Crystal record: Ca2TiRuO6 (P4/mmm)

This crystal was derived from Sr2TiRuO6 (P4/mmm; itself made from SrRuO3 by substitution) by replacing Sr by Ca.

VASP relaxed the cell in PBE, with PBE PAW potentials (O, Ca_sv, Ti_sv, Ru_pv), a 520 eV cutoff, Gaussian smearing of 0.1 eV. That geometry also served for the hybrid HSE06 (our DFT code). A copy was also relaxed with the machine-learned potential MACE-MPA-0 and r2SCAN (our DFT code).

Computing times, on virtual CPUs of a shared Intel Xeon (Granite Rapids) server
Method | k-points | One run
PBE (VASP) | 8×8×4 | not given
r2SCAN (our DFT code) | 8×8×4 | 3.5 min on 1 CPU
HSE06 (our DFT code) | 5×5×2 | 2.7 min on 2 CPUs
MACE-MPA-0 | n/a | under 1 s on 1 CPU
One run is the wall time to compute the 10-atom cell from scratch, at fixed geometry with those k-points, plus any analysis of its bands, orbitals and charges, which differs between methods.

A machine-learned potential finds that this structure, once disturbed, distorts and gains at least 92 meV per atom. The density of states is a broadened average over interpolated bands, and can be 20% or more from the value at the Fermi level itself. Bulk Ca2TiRuO6 was computed with parallel spins. At its relaxed geometry under PBE, one antiparallel start ends within 15 meV per magnetic atom, so the true order is left open.

The crystal is tetragonal (P4/mmm). Its primitive cell in POSCAR format:
Ca2TiRuO6
1.0
3.8781 0 0
0 3.8781 0
0 0 7.8461
O Ti Ca Ru
6 1 2 1
Direct
0.5 0 0
0 0 0.2456
0 0.5 0
0.5 0 0.5
0 0 0.7544
0 0.5 0.5
0 0 0
0.5 0.5 0.2407
0.5 0.5 0.7593
0 0 0.5

Property | Method and value
Formation energy (eV/atom) | PBE gives −2.421, MACE-MPA-0 gives −2.531
Spin moment per atom (μB) | PBE gives 0.07, HSE06 gives 0.20, r2SCAN gives 0.20
Volume per atom (Å³) | PBE gives 11.80, MACE-MPA-0 gives 11.95
Density of states at E_F (states/eV per atom) | PBE gives 0.34, r2SCAN gives 0.13

It has no band gap in PBE, and the states at the Fermi level are mainly Ru d and O p.

At 0 K, MACE-MPA-0 finds it unstable, with imaginary vibration at the zone centre (down to 94i cm⁻¹).